Computed properties of Sr2Ni4SiGe3 (Amm2)

Sr2Ni4SiGe3 was derived from SrNi2Si2 (I4/mmm) by replacing 75% of the Si by Ge in an ordered pattern.

Structure relaxed by r2SCAN in a DFT program. Relaxed separately: the hybrid HSE03, PBEsol and the machine-learned potential MACE-MPA-0.

Computing times, on virtual CPUs of a shared Intel Xeon server
Method | k-points | One run
r2SCAN | 6×6×6 | 5.6 min on 1 CPU
PBEsol | 6×6×6 | 4 min on 1 CPU
r2SCAN+rVV10 | 6×6×6 | 4.3 min on 1 CPU
HSE03 | 6×6×6 | 4.8 min on 8 CPUs
MACE-MPA-0 | n/a | under 1 s on 1 CPU
One run is the wall time to compute the 10-atom cell from scratch, at fixed geometry with those k-points, plus any analysis of its bands, orbitals and charges, which differs between methods.

The properties listed below are for a state with no moment on Ni. HSE03 tends to make a metal's bands too wide and its moments too large, so a GGA is often nearer to measurement. HSE03 is the screened hybrid HSE with about the range that was first printed for it, which is shorter than HSE06's. The density of states is a broadened average over interpolated bands, and can be 20% or more from the value at the Fermi level itself.

Formation energy (eV/atom): r2SCAN gives −0.536, PBEsol gives −0.566, MACE-MPA-0 gives −0.528
Volume per atom (Å³): r2SCAN gives 17.55, HSE03 gives 17.60, PBEsol gives 17.01, MACE-MPA-0 gives 17.83
Bulk modulus (GPa): PBEsol gives 82, MACE-MPA-0 gives 60
Density of states within 0.4 eV of E_F (states/eV per atom): r2SCAN gives 0.59, HSE03 gives 0.47, PBEsol gives 0.64
Shear modulus (GPa): PBEsol gives 43, MACE-MPA-0 gives 37
Debye temperature from elasticity (K): PBEsol gives 333, MACE-MPA-0 gives 310

It has no band gap in r2SCAN, and the states at the Fermi level are mainly Ni d and Ge p. It has none in HSE03 either.

At 0 K, r2SCAN finds no imaginary vibration at the zone centre.

data_Sr2Ni4SiGe3
_symmetry_space_group_name_H-M 'Amm2'
_symmetry_Int_Tables_number 38
_cell_length_a 5.848
_cell_length_b 5.839
_cell_length_c 10.28
_cell_angle_alpha 90
_cell_angle_beta 90
_cell_angle_gamma 90
loop_
_atom_site_label
_atom_site_fract_x
_atom_site_fract_y
_atom_site_fract_z
Ge1 0.5 0 0.1387
Ge2 0 0 0.645
Ge3 0 0 0.3552
Si1 0.5 0 0.8534
Ni1 0.2574 0.2543 0.252
Sr1 0 0 0
Sr2 0.5 0 0.4995